Relaxed structures: HfZrNbN3

In HfZrNbN3, every Nb atom was replaced by Ru or Ta. Each began in the structure of HfZrNbN3, and the atoms and the lattice relaxed within its symmetry.

HfZrRuN3 (P21/m), held on the lattice of HfZrNbN3, relaxed in PBE (VASP):
{"group": "P2_1/m", "cell": {"a": 5.584, "b": 3.181, "c": 7.799, "beta": 90.27}, "sites": [["Hf", "2e", 0.3735, 0.75, 0.3361], ["N", "2e", 0.087, 0.75, 0.1615], ["N", "2e", 0.234, 0.25, 0.5108], ["N", "2e", 0.4511, 0.75, 0.8206], ["Ru", "2e", 0.0994, 0.75, 0.6711], ["Zr", "2e", 0.2497, 0.25, 0.968]]}
